Relaxed structures: ScNbZr2F6

In ScNbZr2F6 at 1.5 GPa, every F atom was replaced by H or Cl. Each began in the structure of ScNbZr2F6, and the atoms and the lattice relaxed at 1.5 GPa within its symmetry.

ScNbZr2H6 (Amm2), at 1.5 GPa, relaxed in rVV10:
{"group": "Amm2", "cell": {"a": 5.729, "b": 2.988, "c": 12.024}, "sites": [["H", "2a", 0, 0, 0.3221], ["H", "2b", 0.5, 0, 0.7096], ["H", "4c", 0.158, 0, 0.1062], ["H", "4c", 0.274, 0, 0.8416], ["Nb", "2b", 0.5, 0, 0.3374], ["Sc", "2a", 0, 0, 0.6987], ["Zr", "2a", 0, 0, 0.9523], ["Zr", "2b", 0.5, 0, 0.0843]]}

ScNbZr2Cl6 (Amm2), at 1.5 GPa, relaxed in rVV10:
{"group": "Amm2", "cell": {"a": 8.848, "b": 3.212, "c": 15.241}, "sites": [["Cl", "2a", 0, 0, 0.7179], ["Cl", "2b", 0.5, 0, 0.2956], ["Cl", "4c", 0.1961, 0, 0.9119], ["Cl", "4c", 0.2775, 0, 0.1208], ["Nb", "2b", 0.5, 0, 0.5868], ["Sc", "2a", 0, 0, 0.3512], ["Zr", "2a", 0, 0, 0.0514], ["Zr", "2b", 0.5, 0, 0.9318]]}
